Hf2Zr3Ga (P-6m2)

The starting structure is that of HfZr (P-6m2), with 1/3 of the Hf replaced by Ga in one ordered arrangement.

The geometry is from PBEsol (VASP, 450 eV cutoff) under symmetry constraints. Single-point runs followed with rSCAN (VASP). Values from the machine-learned potential PET-OMat-S follow a separate relaxation.

Computing times, on virtual CPUs of a shared server
Method | k-points | One run
PBEsol (VASP) | 14×14×3 | 2.2 min on 1 CPU
rSCAN (VASP) | 14×14×3 | 6.9 min on 2 CPUs
PET-OMat-S | n/a | under 1 s on 1 CPU
One run is the wall time to compute the 6-atom cell from scratch, at fixed geometry with those k-points, plus any analysis of its bands, orbitals and charges, which differs between methods.

The density of states is a broadened average over interpolated bands, and can be 20% or more from the value at the Fermi level itself.

The crystal is hexagonal (P-6m2). Its primitive cell in fractional coordinates:
a, b, c = 3.155, 3.155, 14.769 Å; α, β, γ = 90°, 90°, 120°
Ga 0 0 0.5
Zr 0.6667 0.3333 0
Zr 0.6667 0.3333 0.3425
Zr 0.6667 0.3333 0.6575
Hf 0 0 0.1728
Hf 0 0 0.8272

Property | PBEsol | PET-OMat-S | rSCAN
Formation energy (eV/atom) | −0.112 | −0.109 | n/a
Volume per atom (Å³) | 21.22 | 22.06 | n/a
Bulk modulus (GPa) | n/a | 95 | n/a
Density of states at E_F (states/eV per atom) | 0.87 | n/a | 0.76

It has no band gap in PBEsol, and the states at the Fermi level are mainly Zr d and Hf d.

At 0 K, PET-OMat-S finds no imaginary vibration in a supercell of 24 atoms.